Relaxed structures: Zr3N4

Biaxial strain was applied to Zr3N4 in the (0001) plane. Positive strain is tensile. The atoms and the rest of the lattice relaxed, so that the only stress is the imposed one.

Zr3N4 (R-3m), relaxed in r2SCAN (VASP):
{"group": "R-3m", "cell": {"a": 3.435, "c": 25.363}, "sites": [["N", "6c", 0, 0, 0.1321], ["N", "6c", 0, 0, 0.3782], ["Zr", "3a", 0, 0, 0], ["Zr", "6c", 0, 0, 0.222]]}

Zr3N4 (R-3m), relaxed in PBEsol (Quantum ESPRESSO):
{"group": "R-3m", "cell": {"a": 3.416, "c": 25.002}, "sites": [["N", "6c", 0, 0, 0.1322], ["N", "6c", 0, 0, 0.3784], ["Zr", "3a", 0, 0, 0], ["Zr", "6c", 0, 0, 0.2223]]}

Zr3N4 (R-3m), relaxed in LDA (SIESTA):
{"group": "R-3m", "cell": {"a": 3.405, "c": 24.842}, "sites": [["N", "6c", 0, 0, 0.1323], ["N", "6c", 0, 0, 0.3785], ["Zr", "3a", 0, 0, 0], ["Zr", "6c", 0, 0, 0.2226]]}

Zr3N4 (R-3m), -1.6% biaxial strain in the (0001) plane, relaxed in r2SCAN (VASP):
{"group": "R-3m", "cell": {"a": 3.38, "c": 25.743}, "sites": [["N", "6c", 0, 0, 0.1325], ["N", "6c", 0, 0, 0.3782], ["Zr", "3a", 0, 0, 0], ["Zr", "6c", 0, 0, 0.2226]]}

Zr3N4 (R-3m), -1.6% biaxial strain in the (0001) plane, relaxed in PBEsol (Quantum ESPRESSO):
{"group": "R-3m", "cell": {"a": 3.361, "c": 25.391}, "sites": [["N", "6c", 0, 0, 0.1328], ["N", "6c", 0, 0, 0.3785], ["Zr", "3a", 0, 0, 0], ["Zr", "6c", 0, 0, 0.2229]]}

Zr3N4 (R-3m), -1.6% biaxial strain in the (0001) plane, relaxed in LDA (SIESTA):
{"group": "R-3m", "cell": {"a": 3.35, "c": 25.233}, "sites": [["N", "6c", 0, 0, 0.1329], ["N", "6c", 0, 0, 0.3786], ["Zr", "3a", 0, 0, 0], ["Zr", "6c", 0, 0, 0.2231]]}

Zr3N4 (R-3m), -0.8% biaxial strain in the (0001) plane, relaxed in r2SCAN (VASP):
{"group": "R-3m", "cell": {"a": 3.407, "c": 25.549}, "sites": [["N", "6c", 0, 0, 0.1323], ["N", "6c", 0, 0, 0.3782], ["Zr", "3a", 0, 0, 0], ["Zr", "6c", 0, 0, 0.2223]]}

Zr3N4 (R-3m), -0.8% biaxial strain in the (0001) plane, relaxed in PBEsol (Quantum ESPRESSO):
{"group": "R-3m", "cell": {"a": 3.388, "c": 25.196}, "sites": [["N", "6c", 0, 0, 0.1325], ["N", "6c", 0, 0, 0.3785], ["Zr", "3a", 0, 0, 0], ["Zr", "6c", 0, 0, 0.2226]]}

Zr3N4 (R-3m), -0.8% biaxial strain in the (0001) plane, relaxed in LDA (SIESTA):
{"group": "R-3m", "cell": {"a": 3.378, "c": 25.039}, "sites": [["N", "6c", 0, 0, 0.1326], ["N", "6c", 0, 0, 0.3786], ["Zr", "3a", 0, 0, 0], ["Zr", "6c", 0, 0, 0.2228]]}

Zr3N4 (R-3m), +0.8% biaxial strain in the (0001) plane, relaxed in r2SCAN (VASP):
{"group": "R-3m", "cell": {"a": 3.462, "c": 25.176}, "sites": [["N", "6c", 0, 0, 0.1319], ["N", "6c", 0, 0, 0.3782], ["Zr", "3a", 0, 0, 0], ["Zr", "6c", 0, 0, 0.2217]]}

Zr3N4 (R-3m), +0.8% biaxial strain in the (0001) plane, relaxed in PBEsol (Quantum ESPRESSO):
{"group": "R-3m", "cell": {"a": 3.443, "c": 24.809}, "sites": [["N", "6c", 0, 0, 0.1319], ["N", "6c", 0, 0, 0.3784], ["Zr", "3a", 0, 0, 0], ["Zr", "6c", 0, 0, 0.2221]]}

Zr3N4 (R-3m), +0.8% biaxial strain in the (0001) plane, relaxed in LDA (SIESTA):
{"group": "R-3m", "cell": {"a": 3.432, "c": 24.651}, "sites": [["N", "6c", 0, 0, 0.132], ["N", "6c", 0, 0, 0.3785], ["Zr", "3a", 0, 0, 0], ["Zr", "6c", 0, 0, 0.2223]]}

Zr3N4 (R-3m), +1.6% biaxial strain in the (0001) plane, relaxed in r2SCAN (VASP):
{"group": "R-3m", "cell": {"a": 3.49, "c": 24.99}, "sites": [["N", "6c", 0, 0, 0.1317], ["N", "6c", 0, 0, 0.3782], ["Zr", "3a", 0, 0, 0], ["Zr", "6c", 0, 0, 0.2214]]}

Zr3N4 (R-3m), +1.6% biaxial strain in the (0001) plane, relaxed in PBEsol (Quantum ESPRESSO):
{"group": "R-3m", "cell": {"a": 3.47, "c": 24.613}, "sites": [["N", "6c", 0, 0, 0.1316], ["N", "6c", 0, 0, 0.3783], ["Zr", "3a", 0, 0, 0], ["Zr", "6c", 0, 0, 0.2219]]}

Zr3N4 (R-3m), +1.6% biaxial strain in the (0001) plane, relaxed in LDA (SIESTA):
{"group": "R-3m", "cell": {"a": 3.459, "c": 24.451}, "sites": [["N", "6c", 0, 0, 0.1316], ["N", "6c", 0, 0, 0.3784], ["Zr", "3a", 0, 0, 0], ["Zr", "6c", 0, 0, 0.2221]]}

Zr3N4 (R-3m), +1.6% biaxial strain in the (0001) plane, other dimensions held, relaxed in r2SCAN (VASP):
{"group": "R-3m", "cell": {"a": 3.49, "c": 25.362}, "sites": [["N", "6c", 0, 0, 0.1319], ["N", "6c", 0, 0, 0.378], ["Zr", "3a", 0, 0, 0], ["Zr", "6c", 0, 0, 0.2213]]}

Zr3N4 (R-3m), +1.6% biaxial strain in the (0001) plane, other dimensions held, relaxed in PBEsol (Quantum ESPRESSO):
{"group": "R-3m", "cell": {"a": 3.47, "c": 25.002}, "sites": [["N", "6c", 0, 0, 0.1319], ["N", "6c", 0, 0, 0.3782], ["Zr", "3a", 0, 0, 0], ["Zr", "6c", 0, 0, 0.2217]]}

Zr3N4 (R-3m), +1.6% biaxial strain in the (0001) plane, other dimensions held, relaxed in LDA (SIESTA):
{"group": "R-3m", "cell": {"a": 3.459, "c": 24.842}, "sites": [["N", "6c", 0, 0, 0.1319], ["N", "6c", 0, 0, 0.3783], ["Zr", "3a", 0, 0, 0], ["Zr", "6c", 0, 0, 0.2219]]}
